Relaxed structures: PdSn4

Biaxial strain was applied to PdSn4 in the (100) plane. Positive strain is tensile. The atoms and the rest of the lattice relaxed, so that the only stress is the imposed one.

PdSn4 (Ccce), -0.75% biaxial strain in the (100) plane, relaxed in PBE (VASP):
{"group": "Ccce", "origin": 2, "cell": {"a": 6.579, "b": 11.58, "c": 6.481}, "sites": [["Pd", "4a", 0, 0.25, 0.25], ["Sn", "16i", 0.1684, 0.1245, 0.9192]]}

PdSn4 (Ccce), -1.5% biaxial strain in the (100) plane, relaxed in PBE (VASP):
{"group": "Ccce", "origin": 2, "cell": {"a": 6.619, "b": 11.493, "c": 6.432}, "sites": [["Pd", "4a", 0, 0.25, 0.25], ["Sn", "16i", 0.1681, 0.1243, 0.9179]]}

PdSn4 (Ccce), -2.25% biaxial strain in the (100) plane, relaxed in PBE (VASP):
{"group": "Ccce", "origin": 2, "cell": {"a": 6.663, "b": 11.405, "c": 6.383}, "sites": [["Pd", "4a", 0, 0.25, 0.25], ["Sn", "16i", 0.1678, 0.1243, 0.9165]]}

PdSn4 (Ccce), -2.25% biaxial strain in the (100) plane, other dimensions held, relaxed in PBE (VASP):
{"group": "Ccce", "origin": 2, "cell": {"a": 6.54, "b": 11.405, "c": 6.383}, "sites": [["Pd", "4a", 0, 0.25, 0.25], ["Sn", "16i", 0.1672, 0.1234, 0.9181]]}
